Relaxed structures: NbPt9Zn2

In NbPt9Zn2, one Zn atom in 4 was replaced by Li or Al. All runs used one cell of 24 atoms, in which the atoms and the lattice relaxed.

NbPt9Zn2 (P4/mmm), relaxed in r2SCAN (our DFT code):
{"group": "P4/mmm", "cell": {"a": 3.93, "c": 11.691}, "sites": [["Nb", "1a", 0, 0, 0], ["Pt", "1c", 0.5, 0.5, 0], ["Pt", "2e", 0, 0.5, 0.5], ["Pt", "2h", 0.5, 0.5, 0.3343], ["Pt", "4i", 0, 0.5, 0.1669], ["Zn", "2g", 0, 0, 0.3402]]}

NbPt9Zn2 (P4/mmm), relaxed in PBEsol (our DFT code):
{"group": "P4/mmm", "cell": {"a": 3.908, "c": 11.632}, "sites": [["Nb", "1a", 0, 0, 0], ["Pt", "1c", 0.5, 0.5, 0], ["Pt", "2e", 0, 0.5, 0.5], ["Pt", "2h", 0.5, 0.5, 0.3343], ["Pt", "4i", 0, 0.5, 0.1669], ["Zn", "2g", 0, 0, 0.3398]]}

NbPt9Zn2 (P4/mmm), relaxed in N12 (VASP):
{"group": "P4/mmm", "cell": {"a": 3.917, "c": 11.66}, "sites": [["Nb", "1a", 0, 0, 0], ["Pt", "1c", 0.5, 0.5, 0], ["Pt", "2e", 0, 0.5, 0.5], ["Pt", "2h", 0.5, 0.5, 0.3341], ["Pt", "4i", 0, 0.5, 0.1667], ["Zn", "2g", 0, 0, 0.3396]]}

NbPt9Zn2 (P4/mmm), relaxed in HSE06 (our DFT code):
{"group": "P4/mmm", "cell": {"a": 3.923, "c": 11.655}, "sites": [["Nb", "1a", 0, 0, 0], ["Pt", "1c", 0.5, 0.5, 0], ["Pt", "2e", 0, 0.5, 0.5], ["Pt", "2h", 0.5, 0.5, 0.3343], ["Pt", "4i", 0, 0.5, 0.1662], ["Zn", "2g", 0, 0, 0.3396]]}

Li substituting for Zn in NbPt9Zn2 (P4/mmm), 1 in 4, relaxed in r2SCAN (our DFT code):
{"group": "I4mm", "cell": {"a": 5.546, "c": 23.364}, "sites": [["Li", "2a", 0, 0, 0.1702], ["Nb", "2a", 0, 0, 0.0012], ["Nb", "2a", 0, 0, 0.4999], ["Pt", "4b", 0, 0.5, 0.1672], ["Pt", "4b", 0, 0.5, 0.3326], ["Pt", "4b", 0, 0.5, 0.5], ["Pt", "8c", 0.2496, 0.2496, 0.2494], ["Pt", "8c", 0.2499, 0.2499, 0.584], ["Pt", "8c", 0.2499, 0.2499, 0.4165], ["Zn", "2a", 0, 0, 0.3294], ["Zn", "2a", 0, 0, 0.6698], ["Zn", "2a", 0, 0, 0.8301]]}

Li substituting for Zn in NbPt9Zn2 (P4/mmm), 1 in 4, relaxed in PBEsol (our DFT code):
{"group": "I4mm", "cell": {"a": 5.514, "c": 23.249}, "sites": [["Li", "2a", 0, 0, 0.1701], ["Nb", "2a", 0, 0, 0.0011], ["Nb", "2a", 0, 0, 0.5], ["Pt", "4b", 0, 0.5, 0], ["Pt", "4b", 0, 0.5, 0.1673], ["Pt", "4b", 0, 0.5, 0.3326], ["Pt", "8c", 0.2495, 0.2495, 0.2494], ["Pt", "8c", 0.25, 0.25, 0.4165], ["Pt", "8c", 0.25, 0.25, 0.0841], ["Zn", "2a", 0, 0, 0.3296], ["Zn", "2a", 0, 0, 0.6696], ["Zn", "2a", 0, 0, 0.8301]]}

Li substituting for Zn in NbPt9Zn2 (P4/mmm), 1 in 4, relaxed in N12 (VASP):
{"group": "I4mm", "cell": {"a": 5.528, "c": 23.292}, "sites": [["Li", "2a", 0, 0, 0.1697], ["Nb", "2a", 0, 0, 0.0011], ["Nb", "2a", 0, 0, 0.5], ["Pt", "4b", 0, 0.5, 0.0001], ["Pt", "4b", 0, 0.5, 0.1671], ["Pt", "4b", 0, 0.5, 0.3327], ["Pt", "8c", 0.2494, 0.2494, 0.2494], ["Pt", "8c", 0.2499, 0.2499, 0.4167], ["Pt", "8c", 0.2499, 0.2499, 0.584], ["Zn", "2a", 0, 0, 0.3297], ["Zn", "2a", 0, 0, 0.6696], ["Zn", "2a", 0, 0, 0.8301]]}

Li substituting for Zn in NbPt9Zn2 (P4/mmm), 1 in 4, relaxed in HSE06 (our DFT code):
{"group": "I4mm", "cell": {"a": 5.533, "c": 23.306}, "sites": [["Li", "2a", 0, 0, 0.1703], ["Nb", "2a", 0, 0, 0.0011], ["Nb", "2a", 0, 0, 0.5], ["Pt", "4b", 0, 0.5, 0], ["Pt", "4b", 0, 0.5, 0.1671], ["Pt", "4b", 0, 0.5, 0.3326], ["Pt", "8c", 0.2495, 0.2495, 0.2492], ["Pt", "8c", 0.2499, 0.2499, 0.417], ["Pt", "8c", 0.2499, 0.2499, 0.0837], ["Zn", "2a", 0, 0, 0.3297], ["Zn", "2a", 0, 0, 0.6694], ["Zn", "2a", 0, 0, 0.8304]]}

Al substituting for Zn in NbPt9Zn2 (P4/mmm), 1 in 4, relaxed in r2SCAN (our DFT code):
{"group": "I4mm", "cell": {"a": 5.558, "c": 23.379}, "sites": [["Al", "2a", 0, 0, 0.1731], ["Nb", "2a", 0, 0, 0.4995], ["Nb", "2a", 0, 0, 0.9994], ["Pt", "4b", 0, 0.5, 0.0001], ["Pt", "4b", 0, 0.5, 0.1667], ["Pt", "4b", 0, 0.5, 0.3326], ["Pt", "8c", 0.2491, 0.2491, 0.0835], ["Pt", "8c", 0.2495, 0.2495, 0.2496], ["Pt", "8c", 0.2498, 0.2498, 0.4166], ["Zn", "2a", 0, 0, 0.3303], ["Zn", "2a", 0, 0, 0.6699], ["Zn", "2a", 0, 0, 0.8305]]}

Al substituting for Zn in NbPt9Zn2 (P4/mmm), 1 in 4, relaxed in PBEsol (our DFT code):
{"group": "I4mm", "cell": {"a": 5.529, "c": 23.262}, "sites": [["Al", "2a", 0, 0, 0.1725], ["Nb", "2a", 0, 0, 0.4995], ["Nb", "2a", 0, 0, 0.9995], ["Pt", "4b", 0, 0.5, 0], ["Pt", "4b", 0, 0.5, 0.1668], ["Pt", "4b", 0, 0.5, 0.3326], ["Pt", "8c", 0.2492, 0.2492, 0.0835], ["Pt", "8c", 0.2496, 0.2496, 0.2497], ["Pt", "8c", 0.2498, 0.2498, 0.4165], ["Zn", "2a", 0, 0, 0.3304], ["Zn", "2a", 0, 0, 0.6697], ["Zn", "2a", 0, 0, 0.8307]]}

Al substituting for Zn in NbPt9Zn2 (P4/mmm), 1 in 4, relaxed in N12 (VASP):
{"group": "I4mm", "cell": {"a": 5.54, "c": 23.302}, "sites": [["Al", "2a", 0, 0, 0.1726], ["Nb", "2a", 0, 0, 0.4996], ["Nb", "2a", 0, 0, 0.9994], ["Pt", "4b", 0, 0.5, 0.0001], ["Pt", "4b", 0, 0.5, 0.1667], ["Pt", "4b", 0, 0.5, 0.3326], ["Pt", "8c", 0.249, 0.249, 0.0834], ["Pt", "8c", 0.2495, 0.2495, 0.2496], ["Pt", "8c", 0.2498, 0.2498, 0.4167], ["Zn", "2a", 0, 0, 0.3304], ["Zn", "2a", 0, 0, 0.6696], ["Zn", "2a", 0, 0, 0.8307]]}

Al substituting for Zn in NbPt9Zn2 (P4/mmm), 1 in 4, relaxed in HSE06 (our DFT code):
{"group": "I4mm", "cell": {"a": 5.547, "c": 23.313}, "sites": [["Al", "2a", 0, 0, 0.1731], ["Nb", "2a", 0, 0, 0.4996], ["Nb", "2a", 0, 0, 0.9994], ["Pt", "4b", 0, 0.5, 0.0001], ["Pt", "4b", 0, 0.5, 0.1666], ["Pt", "4b", 0, 0.5, 0.3326], ["Pt", "8c", 0.2489, 0.2489, 0.0832], ["Pt", "8c", 0.2493, 0.2493, 0.2495], ["Pt", "8c", 0.2498, 0.2498, 0.417], ["Zn", "2a", 0, 0, 0.3306], ["Zn", "2a", 0, 0, 0.6694], ["Zn", "2a", 0, 0, 0.8307]]}
